Crystal record: Ti4CN3 (Pmmm)

The starting structure is that of TiN (Fm-3m), with 1/4 of the N replaced by C in one ordered arrangement.

Method
Structure relaxed by PBE in a DFT program. Relaxed separately: the machine-learned potential PET-OMat-S and r2SCAN.

Computing times, on virtual CPUs of a shared Intel Xeon (Granite Rapids) server
Method | k-points | One run
PBE | 13×9×6 | 57 s on 1 CPU
r2SCAN | 13×9×6 | 2.2 min on 1 CPU
PET-OMat-S | n/a | under 1 s on 1 CPU
One run is the wall time to compute the 8-atom cell from scratch, at fixed geometry with those k-points, plus any analysis of its bands, orbitals and charges, which differs between methods.

The density of states is a broadened average over interpolated bands, and can be 20% or more from the value at the Fermi level itself. The formation energy's elemental references include diamond-cubic C.

Structure
data_Ti4CN3
_symmetry_space_group_name_H-M 'Pmmm'
_symmetry_Int_Tables_number 47
_cell_length_a 3.021
_cell_length_b 4.255
_cell_length_c 6.048
_cell_angle_alpha 90
_cell_angle_beta 90
_cell_angle_gamma 90
loop_
_atom_site_label
_atom_site_fract_x
_atom_site_fract_y
_atom_site_fract_z
C1 0 0.5 0
N1 0 0.5 0.5
N2 0.5 0 0.2525
Ti1 0 0 0
Ti2 0 0 0.5
Ti3 0.5 0.5 0.2464

Properties
Formation energy (eV/atom): PBE gives −1.533, PET-OMat-S gives −1.577, r2SCAN gives −1.749
Volume per atom (Å³): PBE gives 9.72, PET-OMat-S gives 9.76, r2SCAN gives 9.63
Bulk modulus (GPa): PBE gives 271, PET-OMat-S gives 263
Density of states at E_F (states/eV per atom): PBE gives 0.40, r2SCAN gives 0.39
Shear modulus (GPa): PBE gives 195, PET-OMat-S gives 173
Highest phonon at Γ (cm⁻¹): PBE gives 638, PET-OMat-S gives 654

It has no band gap in PBE, and the states at the Fermi level are mainly Ti d.

Stability
At 0 K, PBE finds no imaginary vibration at the zone centre.